Relaxed structures: TiNbMo2

Biaxial strain was applied to TiNbMo2 in the (001) plane. Positive strain is tensile. Indices refer to the conventional cell of the ordered crystal (Imm2). The atoms and the rest of the lattice relaxed, so that the only stress is the imposed one.

TiNbMo2 (Imm2), -0.75% biaxial strain in the (001) plane, relaxed in PBE:
{"group": "Imm2", "cell": {"a": 3.168, "b": 4.44, "c": 9.279}, "sites": [["Mo", "2a", 0, 0, 0.2414], ["Mo", "2b", 0, 0.5, 0.5062], ["Nb", "2a", 0, 0, 0.7578], ["Ti", "2b", 0, 0.5, 0.9945]]}

TiNbMo2 (Imm2), -1.5% biaxial strain in the (001) plane, relaxed in PBE:
{"group": "Imm2", "cell": {"a": 3.144, "b": 4.407, "c": 9.348}, "sites": [["Mo", "2a", 0, 0, 0.2416], ["Mo", "2b", 0, 0.5, 0.506], ["Nb", "2a", 0, 0, 0.7577], ["Ti", "2b", 0, 0.5, 0.9947]]}

TiNbMo2 (Imm2), -2.25% biaxial strain in the (001) plane, relaxed in PBE:
{"group": "Imm2", "cell": {"a": 3.12, "b": 4.373, "c": 9.413}, "sites": [["Mo", "2a", 0, 0, 0.2417], ["Mo", "2b", 0, 0.5, 0.5059], ["Nb", "2a", 0, 0, 0.7576], ["Ti", "2b", 0, 0.5, 0.9949]]}

TiNbMo2 (Imm2), -2.25% biaxial strain in the (001) plane, other dimensions held, relaxed in PBE:
{"group": "Imm2", "cell": {"a": 3.12, "b": 4.373, "c": 9.208}, "sites": [["Mo", "2a", 0, 0, 0.2423], ["Mo", "2b", 0, 0.5, 0.5056], ["Nb", "2a", 0, 0, 0.7571], ["Ti", "2b", 0, 0.5, 0.9949]]}
